Crystal record: Dy3Co2Ge3 (Cmcm)

The starting structure is that of Ho3Fe2Si3 (Cmcm), with Ho replaced by Dy, Fe replaced by Co, and Si replaced by Ge.

Method
VASP relaxed the atoms and the lattice in PBE, with PBE PAW potentials (Co, Ge_d, Dy_3), a 520 eV cutoff, Gaussian smearing of 0.1 eV and 7×7×2 k-points along the computed cell's own vectors. The spins are collinear and spin–orbit coupling is left out, so no moment has an orbital part. An atom's moment is the part within a sphere round it, so the atoms' moments needn't add up to the cell's.

Computing times, on virtual CPUs of a shared server
Method | k-points | Work | Runs | Total CPU time
PBE (VASP) | 7×7×2 | 1 cell of 16 atoms, relaxed | 5 | 8.8 h
A total includes any relaxation, mostly from another method's geometry, and further runs for band edges, spin states, other properties or references, whose cells and meshes can differ.

The 4f electrons of Dy are frozen in the core, as in Dy³⁺, so no computed moment includes theirs. By Hund's rules the free ion has 10 μB, from spin and orbit together, and a crystal's field can lower that. The PBE formation energy is against the pure elements, each relaxed by the same method, and has no fitted corrections. In a test on known compounds, such values lay typically 0.05 eV per atom from measured enthalpies, and over 0.18 in one case of ten. It doesn't show whether the crystal is stable against other compounds.

Structure
The crystal is orthorhombic, Cmcm (No. 63), with a = 4.169 Å, b = 10.445 Å, c = 14.005 Å. These and the sites are of the conventional cell, and the computed one has 16 atoms.

Element | Site | Position | Spin moment in PBE, without the 4f electrons of Dy (μB)
Co | 8f | 0, 0.2069, 0.5974 | 0.00
Ge | 4c | 0, 0.6623, 1/4 | 0.00
Ge | 8f | 0, 0.3696, 0.0392 | 0.00
Dy | 4c | 0, 0.3593, 1/4 | 0.00
Dy | 8f | 0, 0.0819, 0.1092 | 0.00

Results
Property | Method and value
Net spin moment of the 16-atom cell, without the 4f electrons of Dy | PBE gives 0.00 μB
Formation energy | PBE gives −0.720 eV/atom
Volume | PBE gives 19.06 Å³ per atom

In PBE the state given has no atom with a moment of 0.1 μB or more, and no gap or one of under 0.1 eV. Its spins started with sizes of 2.5 μB on Co. The crystal was first relaxed from a start with parallel spins, and two other patterns of signs were then tried at that geometry. Both ended with much the same moments as the first. An order that wasn't tried may lie lower. The relaxation kept the symmetry of the atoms and their starting spins. Any distortions of under 0.02 Å were then averaged out.